Relaxed structures: Mg15Sc

In Mg15Sc, one Mg atom in 45 (site 3 of 5) was replaced by Li or Zn. All runs used one cell of 48 atoms, in which the atoms and the lattice relaxed.

Mg15Sc (P-6m2), relaxed in HSE06:
{"group": "P-6m2", "cell": {"a": 6.437, "c": 10.264}, "sites": [["Mg", "1b", 0, 0, 0.5], ["Mg", "2i", "2/3", "1/3", 0.2456], ["Mg", "3j", 0.0078, 0.5039, 0], ["Mg", "3k", 0.5008, 0.0016, 0.5], ["Mg", "6n", 0.165, 0.33, 0.25], ["Sc", "1a", 0, 0, 0]]}

Li substituting for Mg (site 3 of 5) in Mg15Sc (P-6m2), 1 in 45, relaxed in r2SCAN:
{"group": "Amm2", "cell": {"a": 10.236, "b": 19.196, "c": 11.09}, "sites": [["Li", "2a", 0, 0, 0.8295], ["Mg", "2b", 0.5, 0, 0.3338], ["Mg", "2b", 0.5, 0, 0.8339], ["Mg", "4c", 0.242, 0, 0.9975], ["Mg", "4c", 0.2505, 0, 0.4988], ["Mg", "4d", 0, 0.0809, 0.5873], ["Mg", "4d", 0, 0.0852, 0.0852], ["Mg", "4d", 0, 0.1664, 0.3302], ["Mg", "4d", 0, 0.2483, 0.0859], ["Mg", "4e", 0.5, 0.0824, 0.0821], ["Mg", "4e", 0.5, 0.0838, 0.5836], ["Mg", "4e", 0.5, 0.1665, 0.8327], ["Mg", "4e", 0.5, 0.1666, 0.334], ["Mg", "4e", 0.5, 0.2499, 0.5826], ["Mg", "8f", 0.245, 0.1665, 0.5001], ["Mg", "8f", 0.2485, 0.0833, 0.7509], ["Mg", "8f", 0.2507, 0.2493, 0.7507], ["Mg", "8f", 0.2507, 0.0827, 0.2499], ["Mg", "8f", 0.2507, 0.1666, 0.9986], ["Sc", "2a", 0, 0, 0.3332], ["Sc", "4d", 0, 0.167, 0.8343]]}

Li substituting for Mg (site 3 of 5) in Mg15Sc (P-6m2), 1 in 45, relaxed in PBEsol:
{"group": "Amm2", "cell": {"a": 10.193, "b": 19.172, "c": 11.064}, "sites": [["Li", "2a", 0, 0, 0.1632], ["Mg", "2b", 0.5, 0, 0.1671], ["Mg", "2b", 0.5, 0, 0.667], ["Mg", "4c", 0.2426, 0, 0.3308], ["Mg", "4c", 0.2496, 0, 0.8318], ["Mg", "4d", 0, 0.0811, 0.9204], ["Mg", "4d", 0, 0.085, 0.4178], ["Mg", "4d", 0, 0.1663, 0.6638], ["Mg", "4d", 0, 0.2484, 0.4189], ["Mg", "4e", 0.5, 0.0824, 0.4155], ["Mg", "4e", 0.5, 0.0836, 0.9171], ["Mg", "4e", 0.5, 0.1665, 0.166], ["Mg", "4e", 0.5, 0.1666, 0.6672], ["Mg", "4e", 0.5, 0.2499, 0.916], ["Mg", "8f", 0.2457, 0.1665, 0.8337], ["Mg", "8f", 0.2471, 0.0833, 0.0848], ["Mg", "8f", 0.2499, 0.1666, 0.3317], ["Mg", "8f", 0.2499, 0.0825, 0.5834], ["Mg", "8f", 0.2499, 0.2492, 0.0842], ["Sc", "2a", 0, 0, 0.6661], ["Sc", "4d", 0, 0.1674, 0.1675]]}

Li substituting for Mg (site 3 of 5) in Mg15Sc (P-6m2), 1 in 45, relaxed in HSE06:
{"group": "Amm2", "cell": {"a": 10.25, "b": 19.301, "c": 11.145}, "sites": [["Li", "2a", 0, 0, 0.8289], ["Mg", "2b", 0.5, 0, 0.3339], ["Mg", "2b", 0.5, 0, 0.8338], ["Mg", "4c", 0.2422, 0, 0.9972], ["Mg", "4c", 0.25, 0, 0.4984], ["Mg", "4d", 0, 0.0808, 0.5878], ["Mg", "4d", 0, 0.0852, 0.0851], ["Mg", "4d", 0, 0.1663, 0.33], ["Mg", "4d", 0, 0.2481, 0.086], ["Mg", "4e", 0.5, 0.0823, 0.082], ["Mg", "4e", 0.5, 0.0837, 0.5837], ["Mg", "4e", 0.5, 0.1664, 0.8325], ["Mg", "4e", 0.5, 0.1666, 0.3339], ["Mg", "4e", 0.5, 0.25, 0.5826], ["Mg", "8f", 0.2455, 0.1666, 0.5002], ["Mg", "8f", 0.2475, 0.0833, 0.7514], ["Mg", "8f", 0.2503, 0.1665, 0.9981], ["Mg", "8f", 0.2504, 0.0824, 0.2501], ["Mg", "8f", 0.2504, 0.2492, 0.7509], ["Sc", "2a", 0, 0, 0.333], ["Sc", "4d", 0, 0.1673, 0.8343]]}

Zn substituting for Mg (site 3 of 5) in Mg15Sc (P-6m2), 1 in 45, relaxed in r2SCAN:
{"group": "Amm2", "cell": {"a": 10.211, "b": 19.058, "c": 11.1}, "sites": [["Mg", "2b", 0.5, 0, 0.3337], ["Mg", "2b", 0.5, 0, 0.8317], ["Mg", "4c", 0.2361, 0, 0.6737], ["Mg", "4c", 0.252, 0, 0.1701], ["Mg", "4d", 0, 0.0797, 0.0781], ["Mg", "4d", 0, 0.0849, 0.5794], ["Mg", "4d", 0, 0.1681, 0.3351], ["Mg", "4d", 0, 0.2492, 0.58], ["Mg", "4e", 0.5, 0.0821, 0.5845], ["Mg", "4e", 0.5, 0.0837, 0.0828], ["Mg", "4e", 0.5, 0.1662, 0.8329], ["Mg", "4e", 0.5, 0.1666, 0.3325], ["Mg", "4e", 0.5, 0.2495, 0.0829], ["Mg", "8f", 0.2451, 0.1655, 0.1668], ["Mg", "8f", 0.2483, 0.0821, 0.9163], ["Mg", "8f", 0.2491, 0.248, 0.9155], ["Mg", "8f", 0.25, 0.0827, 0.4181], ["Mg", "8f", 0.2509, 0.1675, 0.667], ["Sc", "2a", 0, 0, 0.3306], ["Sc", "4d", 0, 0.1612, 0.8301], ["Zn", "2a", 0, 0, 0.845]]}

Zn substituting for Mg (site 3 of 5) in Mg15Sc (P-6m2), 1 in 45, relaxed in PBEsol:
{"group": "Amm2", "cell": {"a": 10.171, "b": 19.029, "c": 11.078}, "sites": [["Mg", "2b", 0.5, 0, 0.3328], ["Mg", "2b", 0.5, 0, 0.8348], ["Mg", "4c", 0.237, 0, 0.9932], ["Mg", "4c", 0.2511, 0, 0.4964], ["Mg", "4d", 0, 0.0797, 0.5884], ["Mg", "4d", 0, 0.0846, 0.0864], ["Mg", "4d", 0, 0.168, 0.3317], ["Mg", "4d", 0, 0.2494, 0.0864], ["Mg", "4e", 0.5, 0.0821, 0.0822], ["Mg", "4e", 0.5, 0.0837, 0.5839], ["Mg", "4e", 0.5, 0.1662, 0.8336], ["Mg", "4e", 0.5, 0.1667, 0.3339], ["Mg", "4e", 0.5, 0.2496, 0.5838], ["Mg", "8f", 0.2458, 0.1656, 0.4999], ["Mg", "8f", 0.2472, 0.0821, 0.7508], ["Mg", "8f", 0.2483, 0.2479, 0.7513], ["Mg", "8f", 0.2492, 0.0826, 0.2488], ["Mg", "8f", 0.25, 0.1674, 0.9994], ["Sc", "2a", 0, 0, 0.3356], ["Sc", "4d", 0, 0.1613, 0.8363], ["Zn", "2a", 0, 0, 0.8229]]}

Zn substituting for Mg (site 3 of 5) in Mg15Sc (P-6m2), 1 in 45, relaxed in HSE06:
{"group": "Amm2", "cell": {"a": 10.234, "b": 19.169, "c": 11.155}, "sites": [["Mg", "2b", 0.5, 0, 0.3327], ["Mg", "2b", 0.5, 0, 0.8349], ["Mg", "4c", 0.2378, 0, 0.994], ["Mg", "4c", 0.2514, 0, 0.4964], ["Mg", "4d", 0, 0.0797, 0.588], ["Mg", "4d", 0, 0.085, 0.0868], ["Mg", "4d", 0, 0.168, 0.331], ["Mg", "4d", 0, 0.2491, 0.0864], ["Mg", "4e", 0.5, 0.0822, 0.0822], ["Mg", "4e", 0.5, 0.0837, 0.5837], ["Mg", "4e", 0.5, 0.1663, 0.8337], ["Mg", "4e", 0.5, 0.1667, 0.3341], ["Mg", "4e", 0.5, 0.2495, 0.5837], ["Mg", "8f", 0.2456, 0.1656, 0.5], ["Mg", "8f", 0.2482, 0.0824, 0.7508], ["Mg", "8f", 0.2487, 0.2479, 0.7513], ["Mg", "8f", 0.2496, 0.0825, 0.2491], ["Mg", "8f", 0.2503, 0.1674, 0.9993], ["Sc", "2a", 0, 0, 0.3354], ["Sc", "4d", 0, 0.1618, 0.8361], ["Zn", "2a", 0, 0, 0.8226]]}
